SrNi (P63/mmc)

SrNi was derived from BaPt (P63/mmc) by replacing Pt by Ni, then replacing Ba by Sr.

How was it computed?
The geometry is from r2SCAN (our DFT code, 500 eV cutoff) under symmetry constraints. Values from the hybrid HSE06 (our DFT code) and PBEsol (our DFT code) follow a separate relaxation.

Computing times, on virtual CPUs of a shared Intel Xeon server
Method | k-points | One run
r2SCAN (our DFT code) | 9×9×8 | 59 s on 1 CPU
r2SCAN (VASP) | 9×9×8 | not given
PBEsol (our DFT code) | 9×9×8 | 30 s on 1 CPU
v2-sregTM (VASP) | 9×9×8 | not given
revTPSS (VASP) | 9×9×8 | not given
HSE03 (our DFT code) | 9×9×8 | 54 s on 6 CPUs
HSE06 (our DFT code) | 9×9×8 | 52 s on 6 CPUs
PBEsol+DMFT (w2dynamics) | 10×10×10 | not given
One run is the wall time to compute the 4-atom cell from scratch, at fixed geometry with those k-points, plus any analysis of its bands, orbitals and charges, which differs between methods. DMFT's k-points and times are for primitive cells, which can have fewer atoms, and one run covers its bands and all the iterations of its loop.

The properties listed below are for a state with no moment on Ni.

Where are the atoms?
The crystal is hexagonal (P63/mmc). Its primitive cell in JSON:
{"lattice_angstrom": [[4.9759, 0.0, 0.0], [-2.488, 4.3093, 0.0], [0.0, 0.0, 4.6471]], "species": ["Sr", "Sr", "Ni", "Ni"], "fractional": [[0.3333, 0.6667, 0.25], [0.6667, 0.3333, 0.75], [0.0, 0.0, 0.0], [0.0, 0.0, 0.5]]}

What does the calculation predict?
Formation energy (eV/atom): r2SCAN gives 0.078, HSE06 gives 0.085, PBEsol gives 0.056
Volume per atom (Å³): r2SCAN gives 24.91, HSE06 gives 25.14, PBEsol gives 24.02
Bulk modulus (GPa): HSE06 gives 41, PBEsol gives 46
Shear modulus (GPa): HSE06 gives 20, PBEsol gives 22
Debye temperature from elasticity (K): HSE06 gives 232, PBEsol gives 240
Highest TO phonon at Γ (cm⁻¹): r2SCAN gives 286, HSE06 gives 236, PBEsol gives 286

It has no band gap in r2SCAN. It has none in HSE03 or HSE06 either. The machine-learned potential SevenNet-0 disagrees on the highest TO phonon at Γ, giving 133 cm⁻¹. Dynamical mean-field theory (PBEsol+DMFT in w2dynamics; U = 8.5 eV and J = 0.93 eV on Ni d) describes the paramagnet at 600 K. Such results depend on U and J. The paramagnet is a Fermi liquid. It has a mass enhancement of 1.5 and no large unscreened d moment.

What is known of its stability?
At 0 K, r2SCAN finds no imaginary vibration at the zone centre. In r2SCAN it is unstable against its elements.